SnZnS2 (R3m)

This crystal was derived from SnZnSe2 (R3m; itself made from InSe by substitution) by replacing Se by S.

Method
Structure relaxed by rev-vdW-DF2 in the program Quantum ESPRESSO. Also run on that structure: the hybrid HSE06@PBE (GPAW) and GLLB-SC (GPAW).

Computing times, on virtual CPUs of a shared server
Method | k-points | One run
rev-vdW-DF2 (Quantum ESPRESSO) | 8×8×8 | not given
GLLB-SC (GPAW) | 8×8×8 | 2.9 min on 2 CPUs
HSE06@PBE (GPAW) | 5×5×5 | 11 min on 2 CPUs
One run is the wall time to compute the 4-atom cell from scratch, at fixed geometry with those k-points, plus any analysis of its bands, orbitals and charges, which differs between methods.

The HSE06@PBE k-mesh misses a band edge, which was reached by a step of 0.32 eV along the rev-vdW-DF2 bands. The formation energy's elemental references include the S8 molecule. In rev-vdW-DF2, the valence edge lies off the points of symmetry and was only roughly located, which at times puts the hole mass 10% or more off.

Properties
Property | Method and value
Band gap (eV) | rev-vdW-DF2 gives 0.92, HSE06@PBE gives 1.49, GLLB-SC gives 1.88
Formation energy (eV/atom) | rev-vdW-DF2 gives −0.560
Volume per atom (Å³) | rev-vdW-DF2 gives 24.78
Harmonic-mean electron mass (m_e) | rev-vdW-DF2 gives 0.436, GLLB-SC gives 0.482
Harmonic-mean hole mass (m_e) | rev-vdW-DF2 gives 0.65, GLLB-SC gives 0.73

In rev-vdW-DF2 the gap is indirect; the valence edge is mainly S p; the conduction edge is mainly Sn p and S p.

Structure
The crystal is trigonal (R3m). Its primitive cell in extended XYZ format, in Å:
4
Lattice="-3.8379 0 0 -1.919 -3.3237 0 1.919 1.1079 7.7698" pbc="T T T"
Zn 0 0 0.384
S -1.919 -1.108 0.835
S 0 0 3.851
Sn -3.838 -2.216 5.24